Relaxed structures: Ti2CN

One point defect at a time was put into Ti2CN: C vacancy; C interstitial. The perfect cell has 28 atoms. Its lattice was held, and the atoms relaxed.

A neutral C interstitial in Ti2CN (R-3m), 28-atom cell, relaxed in PBE (VASP):
{"group": "P-1", "cell": {"a": 6.789, "b": 6.789, "c": 6.789, "alpha": 72.4, "beta": 72.4, "gamma": 72.4}, "sites": [["C", "2i", 0.0132, 0.0923, 0.4681], ["C", "2i", 0.1462, 0.2924, 0.066], ["C", "2i", 0.2856, 0.5667, 0.6427], ["C", "2i", 0.4278, 0.8608, 0.2149], ["N", "1e", 0.5, 0.5, 0], ["N", "2i", 0.0757, 0.6629, 0.2751], ["N", "2i", 0.2141, 0.9284, 0.8543], ["N", "2i", 0.3631, 0.2208, 0.4239], ["Ti", "2i", 0.0504, 0.3678, 0.3635], ["Ti", "2i", 0.1162, 0.9655, 0.1674], ["Ti", "2i", 0.1794, 0.61, 0.9566], ["Ti", "2i", 0.2539, 0.2475, 0.7525], ["Ti", "2i", 0.3305, 0.8869, 0.537], ["Ti", "2i", 0.3974, 0.5391, 0.3219], ["Ti", "2i", 0.4644, 0.1803, 0.1045]]}
